Orthorhombic YScGaN3 from first principles

This crystal was built from YScInN3 (I4mm; itself made from ScN by substitution) by rearranging the Sc and Y atoms into a pattern of space group Cmmm, then replacing In by Ga.

Quantum ESPRESSO relaxed the cell in PBEsol, with PseudoDojo 0.4.1 norm-conserving PBEsol pseudopotentials, cutoffs of 80 Ry for the orbitals and 320 Ry for the density, and Gaussian smearing of 0.02 eV. That geometry also served for the hybrid HSE06 (VASP). A copy was also relaxed with the machine-learned potential PET-OMat-S.

Computing times, on virtual CPUs of a shared server
Method | k-points | One run
PBEsol (Quantum ESPRESSO) | 5×5×5 | 4.4 min on 8 CPUs
r2SCAN (GPAW) | 5×5×5 | not given
HSE06 (VASP) | 3×3×3 | not given
PET-OMat-S | n/a | under 1 s on 1 CPU
One run is the wall time to compute the 12-atom cell from scratch, at fixed geometry with those k-points, plus any analysis of its bands, orbitals and charges, which differs between methods.

A machine-learned potential finds that this structure, once disturbed, distorts and gains at least 35 meV per atom.

Band gap (eV): PBEsol gives 0.44, HSE06 gives 1.56
Formation energy (eV/atom): PBEsol gives −1.247, PET-OMat-S gives −1.131
Volume per atom (Å³): PBEsol gives 11.91, PET-OMat-S gives 12.34
Bulk modulus (GPa): PET-OMat-S gives 161
Harmonic-mean electron mass (m_e): PBEsol gives 0.227

In PBEsol the gap is indirect; the valence edge is mainly N p; the conduction edge is mainly Sc d and Y d.

At 0 K, PET-OMat-S finds it unstable, with imaginary vibration at the zone centre (down to 200i cm⁻¹).

The crystal is orthorhombic (Cmmm). Its primitive cell in fractional coordinates:
a, b, c = 4.607, 4.618, 7.107 Å; α, β, γ = 108.96°, 90°, 90°
N 0.5 0.328 0.6559
N 0 0.8373 0.6745
N 0 0.1719 0.3438
N 0.5 0.6719 0.3438
N 0 0.5066 0.0131
N 0.5 0.0158 0.0317
Sc 0 0.331 0.6619
Sc 0 0.0129 0.0257
Y 0.5 0.8347 0.6695
Y 0.5 0.5091 0.0181
Ga 0.5 0.1719 0.3438
Ga 0 0.6719 0.3438